Relaxed structures: YSc3O8

Biaxial strain was applied to YSc3O8 in the (010) plane. Positive strain is tensile. Indices refer to the conventional cell of the ordered crystal (Cm). The atoms and the rest of the lattice relaxed, so that the only stress is the imposed one.

YSc3O8 (Cm), relaxed in r2SCAN:
{"group": "Cm", "cell": {"a": 12.858, "b": 3.461, "c": 6.621, "beta": 114.84}, "sites": [["O", "2a", 0.0676, 0, 0.1997], ["O", "2a", 0.071, 0.5, 0.7278], ["O", "2a", 0.2268, 0.5, 0.1293], ["O", "2a", 0.2342, 0, 0.6361], ["O", "2a", 0.2734, 0, 0.876], ["O", "2a", 0.2811, 0.5, 0.3724], ["O", "2a", 0.4225, 0, 0.2798], ["O", "2a", 0.4246, 0.5, 0.7803], ["Sc", "2a", 0.1098, 0, 0.9332], ["Sc", "2a", 0.3841, 0.5, 0.0639], ["Sc", "2a", 0.3891, 0, 0.5682], ["Y", "2a", 0.1158, 0.5, 0.4334]]}

YSc3O8 (Cm), -1.6% biaxial strain in the (010) plane, relaxed in r2SCAN:
{"group": "Cm", "cell": {"a": 12.652, "b": 3.525, "c": 6.515, "beta": 114.84}, "sites": [["O", "2a", 0.0762, 0, 0.221], ["O", "2a", 0.0784, 0.5, 0.7223], ["O", "2a", 0.2152, 0, 0.6253], ["O", "2a", 0.2249, 0.5, 0.1223], ["O", "2a", 0.2682, 0.5, 0.3662], ["O", "2a", 0.2759, 0, 0.8718], ["O", "2a", 0.4284, 0, 0.2703], ["O", "2a", 0.4318, 0.5, 0.7976], ["Sc", "2a", 0.1111, 0.5, 0.432], ["Sc", "2a", 0.1165, 0, 0.9357], ["Sc", "2a", 0.3901, 0.5, 0.0675], ["Y", "2a", 0.3833, 0, 0.5679]]}

YSc3O8 (Cm), -1.6% biaxial strain in the (010) plane, relaxed in PBEsol:
{"group": "Cm", "cell": {"a": 12.566, "b": 3.512, "c": 6.493, "beta": 115.01}, "sites": [["O", "2a", 0.0685, 0, 0.2031], ["O", "2a", 0.072, 0.5, 0.73], ["O", "2a", 0.224, 0.5, 0.1278], ["O", "2a", 0.2316, 0, 0.6338], ["O", "2a", 0.2756, 0, 0.8782], ["O", "2a", 0.2849, 0.5, 0.3748], ["O", "2a", 0.421, 0, 0.2771], ["O", "2a", 0.4235, 0.5, 0.7785], ["Sc", "2a", 0.11, 0, 0.9329], ["Sc", "2a", 0.3836, 0.5, 0.0636], ["Sc", "2a", 0.3889, 0, 0.5674], ["Y", "2a", 0.1164, 0.5, 0.4326]]}

YSc3O8 (Cm), -0.8% biaxial strain in the (010) plane, relaxed in r2SCAN:
{"group": "Cm", "cell": {"a": 12.755, "b": 3.492, "c": 6.568, "beta": 114.84}, "sites": [["O", "2a", 0.0758, 0, 0.2203], ["O", "2a", 0.0779, 0.5, 0.7212], ["O", "2a", 0.2171, 0, 0.6265], ["O", "2a", 0.2258, 0.5, 0.1232], ["O", "2a", 0.2669, 0.5, 0.365], ["O", "2a", 0.2745, 0, 0.8713], ["O", "2a", 0.4287, 0, 0.2713], ["O", "2a", 0.4321, 0.5, 0.799], ["Sc", "2a", 0.111, 0.5, 0.432], ["Sc", "2a", 0.1162, 0, 0.936], ["Sc", "2a", 0.3901, 0.5, 0.0671], ["Y", "2a", 0.3838, 0, 0.5672]]}

YSc3O8 (Cm), -0.8% biaxial strain in the (010) plane, relaxed in PBEsol:
{"group": "Cm", "cell": {"a": 12.668, "b": 3.478, "c": 6.545, "beta": 115.01}, "sites": [["O", "2a", 0.0682, 0, 0.2017], ["O", "2a", 0.0717, 0.5, 0.729], ["O", "2a", 0.2254, 0.5, 0.1284], ["O", "2a", 0.233, 0, 0.635], ["O", "2a", 0.2746, 0, 0.8772], ["O", "2a", 0.2828, 0.5, 0.3736], ["O", "2a", 0.4215, 0, 0.2783], ["O", "2a", 0.4239, 0.5, 0.7793], ["Sc", "2a", 0.1099, 0, 0.9333], ["Sc", "2a", 0.384, 0.5, 0.0634], ["Sc", "2a", 0.389, 0, 0.5674], ["Y", "2a", 0.116, 0.5, 0.4333]]}

YSc3O8 (Cm), +0.8% biaxial strain in the (010) plane, relaxed in r2SCAN:
{"group": "Cm", "cell": {"a": 12.961, "b": 3.431, "c": 6.674, "beta": 114.84}, "sites": [["O", "2a", 0.0673, 0, 0.1984], ["O", "2a", 0.0708, 0.5, 0.7269], ["O", "2a", 0.2279, 0.5, 0.1299], ["O", "2a", 0.2353, 0, 0.6372], ["O", "2a", 0.2727, 0, 0.8751], ["O", "2a", 0.2794, 0.5, 0.3713], ["O", "2a", 0.423, 0, 0.2808], ["O", "2a", 0.425, 0.5, 0.7808], ["Sc", "2a", 0.1097, 0, 0.9333], ["Sc", "2a", 0.3844, 0.5, 0.064], ["Sc", "2a", 0.3891, 0, 0.5685], ["Y", "2a", 0.1154, 0.5, 0.4337]]}

YSc3O8 (Cm), +0.8% biaxial strain in the (010) plane, relaxed in PBEsol:
{"group": "Cm", "cell": {"a": 12.872, "b": 3.417, "c": 6.651, "beta": 115.01}, "sites": [["O", "2a", 0.0676, 0, 0.1991], ["O", "2a", 0.0711, 0.5, 0.7269], ["O", "2a", 0.2279, 0.5, 0.1297], ["O", "2a", 0.2353, 0, 0.6372], ["O", "2a", 0.273, 0, 0.8754], ["O", "2a", 0.2793, 0.5, 0.3712], ["O", "2a", 0.4225, 0, 0.2805], ["O", "2a", 0.4248, 0.5, 0.7807], ["Sc", "2a", 0.1096, 0, 0.9336], ["Sc", "2a", 0.3846, 0.5, 0.0635], ["Sc", "2a", 0.3892, 0, 0.568], ["Y", "2a", 0.1152, 0.5, 0.4342]]}

YSc3O8 (Cm), +1.6% biaxial strain in the (010) plane, relaxed in r2SCAN:
{"group": "Cm", "cell": {"a": 13.063, "b": 3.404, "c": 6.727, "beta": 114.84}, "sites": [["O", "2a", 0.067, 0, 0.1972], ["O", "2a", 0.0706, 0.5, 0.7261], ["O", "2a", 0.2289, 0.5, 0.1306], ["O", "2a", 0.2361, 0, 0.6382], ["O", "2a", 0.2722, 0, 0.8743], ["O", "2a", 0.278, 0.5, 0.3702], ["O", "2a", 0.4234, 0, 0.2817], ["O", "2a", 0.4253, 0.5, 0.7812], ["Sc", "2a", 0.1096, 0, 0.9334], ["Sc", "2a", 0.3846, 0.5, 0.0643], ["Sc", "2a", 0.3892, 0, 0.5689], ["Y", "2a", 0.1151, 0.5, 0.4339]]}

YSc3O8 (Cm), +1.6% biaxial strain in the (010) plane, relaxed in PBEsol:
{"group": "Cm", "cell": {"a": 12.974, "b": 3.389, "c": 6.704, "beta": 115.01}, "sites": [["O", "2a", 0.0672, 0, 0.1978], ["O", "2a", 0.0708, 0.5, 0.726], ["O", "2a", 0.2289, 0.5, 0.1303], ["O", "2a", 0.2362, 0, 0.6383], ["O", "2a", 0.2723, 0, 0.8746], ["O", "2a", 0.2778, 0.5, 0.3701], ["O", "2a", 0.423, 0, 0.2815], ["O", "2a", 0.4252, 0.5, 0.7812], ["Sc", "2a", 0.1095, 0, 0.9337], ["Sc", "2a", 0.3849, 0.5, 0.0638], ["Sc", "2a", 0.3893, 0, 0.5684], ["Y", "2a", 0.1148, 0.5, 0.4343]]}

YSc3O8 (Cm), +1.6% biaxial strain in the (010) plane, other dimensions held, relaxed in r2SCAN:
{"group": "Cm", "cell": {"a": 13.063, "b": 3.461, "c": 6.727, "beta": 114.84}, "sites": [["O", "2a", 0.0671, 0, 0.1985], ["O", "2a", 0.0704, 0.5, 0.727], ["O", "2a", 0.2285, 0.5, 0.1304], ["O", "2a", 0.2353, 0, 0.6373], ["O", "2a", 0.2725, 0, 0.8744], ["O", "2a", 0.2791, 0.5, 0.3709], ["O", "2a", 0.4235, 0, 0.2809], ["O", "2a", 0.4253, 0.5, 0.7805], ["Sc", "2a", 0.1091, 0, 0.9329], ["Sc", "2a", 0.3845, 0.5, 0.0646], ["Sc", "2a", 0.3893, 0, 0.5689], ["Y", "2a", 0.1155, 0.5, 0.4335]]}

YSc3O8 (Cm), +1.6% biaxial strain in the (010) plane, other dimensions held, relaxed in PBEsol:
{"group": "Cm", "cell": {"a": 12.974, "b": 3.446, "c": 6.704, "beta": 115.01}, "sites": [["O", "2a", 0.0674, 0, 0.1992], ["O", "2a", 0.0707, 0.5, 0.727], ["O", "2a", 0.2284, 0.5, 0.1302], ["O", "2a", 0.2353, 0, 0.6374], ["O", "2a", 0.2727, 0, 0.8747], ["O", "2a", 0.2789, 0.5, 0.3708], ["O", "2a", 0.423, 0, 0.2807], ["O", "2a", 0.4251, 0.5, 0.7805], ["Sc", "2a", 0.1091, 0, 0.9332], ["Sc", "2a", 0.3848, 0.5, 0.0641], ["Sc", "2a", 0.3893, 0, 0.5683], ["Y", "2a", 0.1152, 0.5, 0.434]]}
